Computed properties of Mg2CdZnTe4 (I-4)

The starting structure is that of CdTe (F-43m), with 1/2 of the Cd replaced by Mg and 1/4 of the Cd replaced by Zn in one ordered arrangement.

Structure relaxed by r2SCAN in our DFT code. Also run on that structure: the hybrid HSE06 (VASP).

Computing times, on virtual CPUs of a shared AMD EPYC server
Method | k-points | One run
r2SCAN (our DFT code) | 5×5×5 | 87 s on 1 CPU
r2SCAN+D4 (our DFT code) | 5×5×5 | 45 s on 1 CPU
mTASK (VASP) | 5×5×5 | not given
HSE06 (VASP) | 3×3×3 | not given
DD-RSH-CAM (VASP) | 3×3×3 | not given
One run is the wall time to compute the 8-atom cell from scratch, at fixed geometry with those k-points, plus any analysis of its bands, orbitals and charges, which differs between methods. One run of DD-RSH-CAM (VASP) leaves out the run for its permittivity.

Spin-orbit coupling is left out of the properties listed below, though the crystal holds Te. For the thermal conductivity, force constants were fitted to randomly displaced supercells, with k-meshes of their own, for the phonons' Boltzmann equation with three-phonon, four-phonon and isotope scattering. The crystal is perfect, ordered and at its 0 K volume, and conduction and scattering by electrons are left out. With r2SCAN or PBEsol, half of about 90 measured crystals came within a fifth and nine in ten within a factor of 2, not counting the softest and most anharmonic, for which no value is given. A random alloy can conduct several times less than an ordered one, and tens of times less if its masses differ widely. A learned potential lacks long-range dipole forces, and is typically 10 to 25% from DFT.

The crystal is tetragonal (I-4). Its primitive cell in JSON:
{"lattice_angstrom": [[-3.201, 3.201, 6.3976], [3.201, -3.201, 6.3976], [3.201, 3.201, -6.3976]], "species": ["Mg", "Mg", "Zn", "Cd", "Te", "Te", "Te", "Te"], "fractional": [[0.5, 0.5, 0.0], [0.25, 0.75, 0.5], [0.0, 0.0, 0.0], [0.75, 0.25, 0.5], [0.8822, 0.3636, 0.0063], [0.6364, 0.6427, 0.5186], [0.3573, 0.8759, 0.9937], [0.1241, 0.1178, 0.4814]]}

Band gap (eV): r2SCAN gives 2.24, HSE06 gives 2.52
Formation energy (eV/atom): r2SCAN gives −0.803
Volume per atom (Å³): r2SCAN gives 32.78
Mean lattice thermal conductivity at 300 K (W/(m K)): r2SCAN gives 6.83

In r2SCAN the gap is direct; the valence edge is mainly Te p; the conduction edge is mainly Mg s and Te s. mTASK in the program VASP disagrees on the band gap, giving 3.57 eV. LDA in the program Quantum ESPRESSO disagrees on the band gap, giving 1.42 eV.

At 0 K, r2SCAN finds no imaginary vibration at the zone centre.